Relaxed structures: LiAl

The amount of Mg in strained LiAl was varied, by putting it in place of one Li atom in cells of 32, 16 and 8 atoms. In each cell the atoms and the lattice normal to the strained plane relaxed.

LiAl (R-3m), under +2% of biaxial strain in the (111) plane, relaxed in r2SCAN (VASP):
{"group": "R-3m", "cell": {"a": 4.558, "c": 10.945}, "sites": [["Al", "6c", 0, 0, 0.375], ["Li", "6c", 0, 0, 0.1237]]}

Mg substituting for Li in LiAl (R-3m), under +2% of biaxial strain in the (111) plane, 6.25% Mg, relaxed in PBEsol (VASP):
{"group": "R3m", "cell": {"a": 9.117, "c": 21.904}, "sites": [["Al", "3a", 0, 0, 0.0005], ["Al", "3a", 0, 0, 0.3744], ["Al", "3a", 0, 0, 0.4983], ["Al", "3a", 0, 0, 0.8753], ["Al", "9b", 0.0015, 0.5007, 0.3746], ["Al", "9b", 0.0043, 0.5022, 0.0006], ["Al", "9b", 0.1671, 0.3341, 0.8332], ["Al", "9b", 0.1674, 0.3347, 0.2086], ["Li", "3a", 0, 0, 0.1252], ["Li", "3a", 0, 0, 0.249], ["Li", "3a", 0, 0, 0.7531], ["Li", "9b", 0.0003, 0.5001, 0.1251], ["Li", "9b", 0.0015, 0.5007, 0.7499], ["Li", "9b", 0.1668, 0.3336, 0.9586], ["Li", "9b", 0.1704, 0.3408, 0.5823], ["Mg", "3a", 0, 0, 0.6255]]}

Mg substituting for Li in LiAl (R-3m), under +2% of biaxial strain in the (111) plane, 12.5% Mg, relaxed in PBEsol (VASP):
{"group": "R3m", "cell": {"a": 9.117, "c": 11.01}, "sites": [["Al", "3a", 0, 0, 0.7497], ["Al", "3a", 0, 0, 0.9973], ["Al", "9b", 0.1668, 0.3335, 0.083], ["Al", "9b", 0.1686, 0.3373, 0.3343], ["Li", "3a", 0, 0, 0.5051], ["Li", "9b", 0.0067, 0.5033, 0.4981], ["Li", "9b", 0.1667, 0.3334, 0.5837], ["Mg", "3a", 0, 0, 0.2509]]}

Mg substituting for Li in LiAl (R-3m), under +2% of biaxial strain in the (111) plane, 25% Mg, relaxed in PBEsol (VASP):
8
Lattice="-4.5585 0 0 -2.2792 3.9478 0 2.2792 -1.3159 -7.4608" pbc="T T T"
Mg -2.279 1.316 -6.536
Li 0 0 -5.493
Al -4.558 2.632 -4.698
Al -2.279 1.316 -3.688
Li 0 0 -2.782
Li -4.558 2.632 -1.946
Al -2.279 1.316 -0.915
Al 0 0 -0.053

Mg substituting for Li in LiAl (R-3m), under +2% of biaxial strain in the (111) plane, 25% Mg, relaxed in r2SCAN (VASP):
8
Lattice="-4.5585 0 0 -2.2792 3.9478 0 2.2792 -1.3159 -7.4512" pbc="T T T"
Mg -2.279 1.316 -6.529
Li 0 0 -5.499
Al -4.558 2.632 -4.689
Al -2.279 1.316 -3.69
Li 0 0 -2.785
Li -4.558 2.632 -1.937
Al -2.279 1.316 -0.907
Al 0 0 -0.044
